Relaxed structures: Mg2Pb3S3Se2

Films of Mg2Pb3S3Se2 with (11-20) faces were cut to different thicknesses. Each has the bulk's composition, and bare surfaces. The in-plane lattice was held at the bulk's, and all atoms relaxed.

Mg2Pb3S3Se2 (R3m), relaxed in HSE06:
{"group": "R3m", "cell": {"a": 4.054, "c": 50.631}, "sites": [["Mg", "3a", 0, 0, 0.0005], ["Mg", "3a", 0, 0, 0.7985], ["Pb", "3a", 0, 0, 0.2], ["Pb", "3a", 0, 0, 0.3971], ["Pb", "3a", 0, 0, 0.6039], ["S", "3a", 0, 0, 0.3068], ["S", "3a", 0, 0, 0.6942], ["S", "3a", 0, 0, 0.9019], ["Se", "3a", 0, 0, 0.1025], ["Se", "3a", 0, 0, 0.4945]]}

Mg2Pb3S3Se2 (R3m), relaxed in PBEsol:
{"group": "R3m", "cell": {"a": 4.026, "c": 50.193}, "sites": [["Mg", "3a", 0, 0, 0.0005], ["Mg", "3a", 0, 0, 0.7986], ["Pb", "3a", 0, 0, 0.2002], ["Pb", "3a", 0, 0, 0.397], ["Pb", "3a", 0, 0, 0.6038], ["S", "3a", 0, 0, 0.3068], ["S", "3a", 0, 0, 0.6941], ["S", "3a", 0, 0, 0.902], ["Se", "3a", 0, 0, 0.1025], ["Se", "3a", 0, 0, 0.4946]]}

Mg2Pb3S3Se2 (R3m), relaxed in r2SCAN:
{"group": "R3m", "cell": {"a": 4.054, "c": 50.836}, "sites": [["Mg", "3a", 0, 0, 0.0005], ["Mg", "3a", 0, 0, 0.7985], ["Pb", "3a", 0, 0, 0.2], ["Pb", "3a", 0, 0, 0.3972], ["Pb", "3a", 0, 0, 0.6038], ["S", "3a", 0, 0, 0.3069], ["S", "3a", 0, 0, 0.6942], ["S", "3a", 0, 0, 0.9019], ["Se", "3a", 0, 0, 0.1026], ["Se", "3a", 0, 0, 0.4944]]}

The (11-20) surface of Mg2Pb3S3Se2 (R3m), 4.0 Å film, relaxed in HSE06:
20
Lattice="17.0396 0.004 0 -0.9662 6.955 0 0 0 15.013" pbc="T T F"
Pb 2.487 6.233 6.425
Se 7.661 6.426 6.443
Pb 13.599 0.573 6.524
Pb 6.53 2.16 6.454
Se 11.459 3.079 6.452
S 1.351 1.934 6.668
S 14.69 5.307 6.723
S 4.487 4.198 6.913
Mg -0.468 3.607 7.32
Mg 9.567 4.754 7.357
Mg 0.015 0.129 7.693
Mg 10.05 1.277 7.656
S 4.97 0.721 8.1
S 15.173 1.83 8.29
S 0.868 5.411 8.345
Pb 13.116 4.051 8.489
Pb 2.97 2.756 8.588
Se 8.144 2.948 8.57
Pb 6.047 5.637 8.559
Se 10.976 6.556 8.561

The (11-20) surface of Mg2Pb3S3Se2 (R3m), 4.0 Å film, relaxed in PBEsol:
20
Lattice="16.8916 -0.0002 0 -0.9595 6.9068 0 0 0 15.013" pbc="T T F"
Se 11.378 3.031 6.435
Se 7.586 6.4 6.418
Pb 13.473 0.578 6.529
Pb 6.47 2.101 6.488
Pb 2.447 6.29 6.456
S 1.362 1.868 6.65
S 14.559 5.26 6.696
S 4.448 4.182 6.82
Mg -0.468 3.559 7.293
Mg 9.48 4.718 7.339
Mg 0.012 0.106 7.72
Mg 9.96 1.264 7.674
S 4.928 0.729 8.193
S 15.039 1.806 8.317
S 0.882 5.322 8.363
Pb 12.993 4.032 8.484
Pb 5.99 5.554 8.525
Pb 2.927 2.837 8.557
Se 8.066 2.947 8.595
Se 10.898 6.484 8.578

The (11-20) surface of Mg2Pb3S3Se2 (R3m), 4.0 Å film, relaxed in r2SCAN:
20
Lattice="17.1072 0.0133 0 -0.9662 6.9552 0 0 0 15.013" pbc="T T F"
Pb 2.495 6.25 6.42
Se 7.7 6.42 6.444
Pb 13.654 0.573 6.521
Pb 6.553 2.174 6.451
Se 11.502 3.083 6.455
S 1.36 1.934 6.667
S 14.758 5.311 6.725
S 4.506 4.208 6.911
Mg -0.466 3.606 7.317
Mg 9.606 4.754 7.358
Mg 0.017 0.129 7.696
Mg 10.089 1.277 7.655
S 4.989 0.73 8.102
S 15.241 1.833 8.288
S 0.877 5.412 8.346
Pb 13.171 4.051 8.492
Pb 2.978 2.773 8.593
Se 8.183 2.943 8.569
Pb 6.07 5.651 8.562
Se 11.019 6.561 8.558

The (11-20) surface of Mg2Pb3S3Se2 (R3m), 6.0 Å film, relaxed in HSE06:
30
Lattice="17.0396 0.004 0 -0.9662 6.955 0 0 0 17.0259" pbc="T T F"
S 4.433 4.188 6.35
Pb 14.141 0.282 6.377
Pb 6.21 2.227 6.448
Se 11.07 2.986 6.457
Pb 2.673 6.077 6.475
Se 8.006 6.819 6.507
S 0.915 1.714 6.586
S 15.078 5.489 6.658
Mg 9.627 4.963 6.861
Mg 16.441 3.507 6.98
Mg 0.055 0.163 8.513
S 4.898 0.686 8.513
Mg 10.069 1.411 8.513
S 15.024 1.909 8.513
Pb 2.616 2.705 8.513
Se 7.895 3.198 8.513
Pb 12.81 3.925 8.513
S 0.996 5.14 8.513
Pb 6.311 5.701 8.513
Se 11.276 6.525 8.513
Mg 16.441 3.507 10.046
Mg 9.627 4.963 10.165
S 0.915 1.714 10.44
S 15.078 5.489 10.368
Se 8.006 6.819 10.519
Pb 14.141 0.282 10.648
Pb 6.21 2.227 10.578
Se 11.07 2.986 10.569
Pb 2.673 6.077 10.55
S 4.433 4.188 10.676

The (11-20) surface of Mg2Pb3S3Se2 (R3m), 6.0 Å film, relaxed in PBEsol:
30
Lattice="16.8916 -0.0002 0 -0.9595 6.9068 0 0 0 17.0259" pbc="T T F"
Pb 13.992 0.395 6.386
Se 10.965 3.021 6.438
Pb 6.394 1.97 6.468
S 4.43 4.062 6.482
Pb 2.722 5.965 6.46
Se 7.797 6.862 6.54
S 0.861 1.672 6.57
S 14.857 5.462 6.7
Mg 9.491 4.991 6.87
Mg 16.326 3.528 6.981
Mg 0.036 0.167 8.513
S 4.926 0.64 8.513
Mg 10.001 1.48 8.513
S 14.85 1.967 8.513
Pb 2.627 2.638 8.513
Se 7.921 3.21 8.513
Pb 12.728 3.99 8.513
S 0.99 5.072 8.513
Pb 6.094 5.495 8.513
Se 11.105 6.54 8.513
Mg 16.326 3.528 10.045
Mg 9.491 4.991 10.156
S 14.857 5.462 10.326
S 0.861 1.672 10.456
S 4.43 4.062 10.544
Se 7.797 6.862 10.486
Pb 13.992 0.395 10.64
Pb 6.394 1.97 10.558
Se 10.965 3.021 10.588
Pb 2.722 5.965 10.566

The (11-20) surface of Mg2Pb3S3Se2 (R3m), 6.0 Å film, relaxed in r2SCAN:
30
Lattice="17.1072 0.0133 0 -0.9662 6.9552 0 0 0 17.0259" pbc="T T F"
Pb 14.179 0.301 6.379
Pb 6.243 2.224 6.442
S 4.456 4.192 6.371
Se 11.122 2.989 6.454
Pb 2.685 6.09 6.47
Se 8.038 6.82 6.501
S 0.927 1.711 6.581
S 15.124 5.494 6.66
Mg 9.666 4.963 6.853
Mg 16.517 3.522 6.971
Mg 0.056 0.159 8.513
S 4.921 0.691 8.513
Mg 10.108 1.415 8.513
S 15.1 1.921 8.513
Pb 2.638 2.706 8.513
Se 7.94 3.207 8.513
Pb 12.874 3.933 8.513
S 0.994 5.14 8.513
Pb 6.333 5.703 8.513
Se 11.307 6.523 8.513
Mg 16.517 3.522 10.055
Mg 9.666 4.963 10.173
S 0.927 1.711 10.445
S 15.124 5.494 10.366
Se 8.038 6.82 10.525
Pb 14.179 0.301 10.647
Pb 6.243 2.224 10.584
Se 11.122 2.989 10.571
Pb 2.685 6.09 10.556
S 4.456 4.192 10.655

The (11-20) surface of Mg2Pb3S3Se2 (R3m), 8.1 Å film, relaxed in HSE06:
40
Lattice="17.0396 0.004 0 -0.9662 6.955 0 0 0 19.0389" pbc="T T F"
Pb 6.399 2.136 6.042
Se 11.47 3.051 6.034
Se 7.755 6.44 5.962
Pb 13.713 0.605 6.217
Pb 2.469 6.233 6.155
S 4.461 4.202 6.317
S 1.246 1.905 6.388
S 14.779 5.367 6.413
Mg 9.597 4.74 6.82
Mg 16.531 3.597 7.068
Mg 10.057 1.284 7.217
Mg 0.02 0.131 7.537
S 4.966 0.713 7.829
S 15.15 1.835 8.143
Se 8.124 2.992 8.076
S 0.888 5.343 8.141
Pb 6.117 5.537 8.059
Se 10.974 6.51 8.143
Pb 2.951 2.855 8.212
Pb 13.066 4.115 8.187
Pb 2.468 6.333 10.827
Pb 13.549 0.637 10.851
S 1.371 1.866 10.898
Se 11.457 3.033 10.896
S 14.667 5.312 10.896
Pb 6.6 2.059 10.98
Se 7.641 6.469 10.963
S 4.483 4.191 11.21
Mg -0.463 3.608 11.502
Mg 9.574 4.761 11.822
Mg 17.014 0.119 11.971
Mg 10.08 1.263 12.219
S 15.262 1.89 12.626
S 4.944 0.724 12.722
S 0.763 5.383 12.651
Pb 13.23 4.082 12.821
Pb 2.952 2.755 12.884
Pb 5.916 5.613 12.997
Se 10.987 6.528 13.005
Se 8.238 2.962 13.076

The (11-20) surface of Mg2Pb3S3Se2 (R3m), 8.1 Å film, relaxed in PBEsol:
40
Lattice="16.8916 -0.0002 0 -0.9595 6.9068 0 0 0 19.0389" pbc="T T F"
Se 11.357 2.975 6.124
Se 7.674 6.449 6.102
Pb 6.359 2.101 6.216
S 4.408 4.173 6.31
Pb 2.412 6.231 6.335
Pb 13.6 0.623 6.377
S 1.231 1.807 6.511
S 14.695 5.372 6.501
Mg 9.509 4.711 6.898
Mg 16.392 3.547 7.144
Mg 9.966 1.28 7.443
Mg 0.02 0.116 7.807
S 4.928 0.709 8.04
Pb 6.018 5.455 8.154
S 15.021 1.86 8.333
Pb 2.941 2.883 8.286
Se 8.063 3.029 8.256
Pb 12.966 4.101 8.252
S 0.88 5.223 8.335
Se 10.882 6.422 8.291
S 1.359 1.769 10.704
Se 11.362 2.968 10.748
S 14.541 5.314 10.706
Pb 13.445 0.648 10.787
Pb 2.461 6.337 10.752
Se 7.583 6.482 10.783
Pb 6.498 2.002 10.885
S 4.449 4.162 10.999
Mg -0.46 3.569 11.232
Mg 9.487 4.733 11.596
Mg 16.872 0.093 11.894
Mg 9.989 1.258 12.141
S 15.175 1.919 12.538
S 0.751 5.26 12.528
S 4.888 0.72 12.729
Pb 2.892 2.777 12.704
Pb 13.12 4.076 12.662
Pb 5.879 5.554 12.823
Se 8.154 2.996 12.937
Se 10.877 6.429 12.914

The (11-20) surface of Mg2Pb3S3Se2 (R3m), 8.1 Å film, relaxed in r2SCAN:
40
Lattice="17.1072 0.0133 0 -0.9662 6.9552 0 0 0 19.0389" pbc="T T F"
Se 7.795 6.446 6.013
Pb 6.426 2.142 6.079
Se 11.501 3.048 6.067
Pb 2.475 6.241 6.193
Pb 13.776 0.61 6.259
S 4.477 4.207 6.315
S 1.245 1.897 6.43
S 14.859 5.387 6.447
Mg 9.637 4.743 6.852
Mg 16.599 3.606 7.1
Mg 10.096 1.288 7.274
Mg 0.023 0.132 7.607
S 4.986 0.718 7.876
Se 8.166 3.001 8.12
Pb 6.13 5.53 8.095
S 15.218 1.851 8.198
Pb 2.97 2.872 8.242
Pb 13.122 4.121 8.215
S 0.89 5.333 8.195
Se 11.019 6.511 8.18
Pb 13.605 0.643 10.824
S 1.373 1.856 10.844
S 14.735 5.329 10.841
Pb 2.487 6.349 10.797
Pb 6.613 2.053 10.943
Se 11.502 3.033 10.859
Se 7.683 6.478 10.919
S 4.503 4.195 11.163
Mg -0.461 3.61 11.432
Mg 9.613 4.765 11.765
Mg 17.082 0.128 11.939
Mg 10.12 1.265 12.187
S 15.342 1.91 12.592
S 0.762 5.374 12.609
S 4.96 0.73 12.724
Pb 2.958 2.764 12.845
Pb 13.293 4.088 12.78
Se 8.278 2.969 13.026
Pb 5.943 5.62 12.96
Se 11.018 6.526 12.972
